Relaxed structures: GeS

One point defect at a time was put into GeS: Ge vacancy; Ge-on-S antisite; H interstitial. The perfect cell has 32 atoms. Its lattice was held, and the atoms relaxed.

A neutral Ge-on-S antisite in GeS (R3m), 32-atom cell, relaxed in PBEsol (GPAW):
{"group": "R3m", "cell": {"a": 15.038, "c": 9.408}, "sites": [["Ge", "3a", 0, 0, 0.0024], ["Ge", "3a", 0, 0, 0.4859], ["Ge", "9b", 0.0004, 0.5002, 0.9998], ["Ge", "9b", 0.08, 0.1599, 0.6632], ["Ge", "9b", 0.1676, 0.0838, 0.3359], ["Ge", "18c", 0.0839, 0.4169, 0.6665], ["S", "9b", 0.0832, 0.1665, 0.1458], ["S", "9b", 0.1667, 0.0833, 0.8119], ["S", "9b", 0.1679, 0.3357, 0.8137], ["S", "18c", 0.0828, 0.4155, 0.1444]]}

A neutral H interstitial in GeS (R3m), 32-atom cell, relaxed in PBEsol (GPAW):
{"group": "R3m", "cell": {"a": 15.038, "c": 9.408}, "sites": [["Ge", "3a", 0, 0, 0.0008], ["Ge", "9b", 0.0079, 0.504, 0.0112], ["Ge", "9b", 0.0752, 0.1505, 0.6758], ["Ge", "9b", 0.1684, 0.0842, 0.3223], ["Ge", "18c", 0.0803, 0.4122, 0.665], ["H", "3a", 0, 0, 0.7076], ["S", "3a", 0, 0, 0.4439], ["S", "9b", 0.0075, 0.5038, 0.4807], ["S", "9b", 0.0826, 0.1652, 0.1383], ["S", "9b", 0.1839, 0.092, 0.8248], ["S", "18c", 0.0894, 0.4219, 0.1502]]}
